Relaxed structures: MgHgCdTe3

The amount of Cu in MgHgCdTe3 was varied, by putting it in place of one Cd atom (site 2 of 2) in cells of 36 and 24 atoms. In each cell the atoms and the lattice relaxed.

MgHgCdTe3 (P3m1), relaxed in vdW-DF-cx (SIESTA):
{"group": "P3m1", "cell": {"a": 4.625, "c": 22.556}, "sites": [["Cd", "1b", "1/3", "2/3", 0.3329], ["Cd", "1c", "2/3", "1/3", 0.1658], ["Hg", "1a", 0, 0, 0.5011], ["Hg", "1c", "2/3", "1/3", 0.8331], ["Mg", "1a", 0, 0, 0.0011], ["Mg", "1b", "1/3", "2/3", 0.668], ["Te", "1a", 0, 0, 0.3749], ["Te", "1a", 0, 0, 0.8758], ["Te", "1b", "1/3", "2/3", 0.2075], ["Te", "1b", "1/3", "2/3", 0.5433], ["Te", "1c", "2/3", "1/3", 0.0398], ["Te", "1c", "2/3", "1/3", 0.7068]]}

Cu substituting for Cd (site 2 of 2) in MgHgCdTe3 (P3m1), 16.7% Cu, spin-polarized, relaxed in r2SCAN (VASP):
{"group": "P31m", "cell": {"a": 7.949, "c": 22.479}, "sites": [["Cd", "2b", "1/3", "2/3", 0.336], ["Cd", "3c", 0, 0.3263, 0.1685], ["Cu", "1a", 0, 0, 0.333], ["Hg", "3c", 0, 0.3347, 0.8322], ["Hg", "3c", 0, 0.67, 0.4956], ["Mg", "1a", 0, 0, 0.6687], ["Mg", "2b", "1/3", "2/3", 0.6659], ["Mg", "3c", 0, 0.6661, 0.0024], ["Te", "1a", 0, 0, 0.2177], ["Te", "1a", 0, 0, 0.5447], ["Te", "2b", "1/3", "2/3", 0.2093], ["Te", "2b", "1/3", "2/3", 0.541], ["Te", "3c", 0, 0.3323, 0.0415], ["Te", "3c", 0, 0.3346, 0.7057], ["Te", "3c", 0, 0.6674, 0.8771], ["Te", "3c", 0, 0.6914, 0.3709]]}

Cu substituting for Cd (site 2 of 2) in MgHgCdTe3 (P3m1), 16.7% Cu, spin-polarized, relaxed in PBEsol (VASP):
{"group": "P31m", "cell": {"a": 7.891, "c": 22.288}, "sites": [["Cd", "2b", "1/3", "2/3", 0.3364], ["Cd", "3c", 0, 0.3261, 0.1695], ["Cu", "1a", 0, 0, 0.3336], ["Hg", "3c", 0, 0.3346, 0.8322], ["Hg", "3c", 0, 0.6699, 0.495], ["Mg", "1a", 0, 0, 0.6681], ["Mg", "2b", "1/3", "2/3", 0.665], ["Mg", "3c", 0, 0.6659, 0.0027], ["Te", "1a", 0, 0, 0.2186], ["Te", "1a", 0, 0, 0.5434], ["Te", "2b", "1/3", "2/3", 0.2097], ["Te", "2b", "1/3", "2/3", 0.5396], ["Te", "3c", 0, 0.3321, 0.0428], ["Te", "3c", 0, 0.3348, 0.706], ["Te", "3c", 0, 0.6674, 0.8767], ["Te", "3c", 0, 0.6916, 0.3701]]}

Cu substituting for Cd (site 2 of 2) in MgHgCdTe3 (P3m1), 16.7% Cu, spin-polarized, relaxed in vdW-DF-cx (SIESTA):
{"group": "P31m", "cell": {"a": 7.964, "c": 22.442}, "sites": [["Cd", "2b", "1/3", "2/3", 0.3352], ["Cd", "3c", 0, 0.3258, 0.1694], ["Cu", "1a", 0, 0, 0.3338], ["Hg", "3c", 0, 0.3343, 0.8331], ["Hg", "3c", 0, 0.6703, 0.4955], ["Mg", "1a", 0, 0, 0.6685], ["Mg", "2b", "1/3", "2/3", 0.6646], ["Mg", "3c", 0, 0.6663, 0.0029], ["Te", "1a", 0, 0, 0.2178], ["Te", "1a", 0, 0, 0.5434], ["Te", "2b", "1/3", "2/3", 0.2089], ["Te", "2b", "1/3", "2/3", 0.5391], ["Te", "3c", 0, 0.3325, 0.0425], ["Te", "3c", 0, 0.3351, 0.7064], ["Te", "3c", 0, 0.6672, 0.8767], ["Te", "3c", 0, 0.6888, 0.3703]]}
